Relaxed structures: Ta2CN

The crystal structure of Ta2CN was changed from P3m1 to P4/mmm or I41/amd. The composition was held, and the atoms and the lattice relaxed within each structure's symmetry.

Ta2CN (I41/amd), relaxed in r2SCAN (VASP):
{"group": "I4_1/amd", "origin": 2, "cell": {"a": 4.43, "c": 8.939}, "sites": [["C", "4a", 0, 0.25, 0.875], ["N", "4b", 0, 0.25, 0.375], ["Ta", "8e", 0, 0.25, 0.1156]]}

Ta2CN (I41/amd), relaxed in PBEsol (GPAW):
{"group": "I4_1/amd", "origin": 2, "cell": {"a": 4.407, "c": 8.866}, "sites": [["C", "4a", 0, 0.25, 0.875], ["N", "4b", 0, 0.25, 0.375], ["Ta", "8e", 0, 0.25, 0.1187]]}
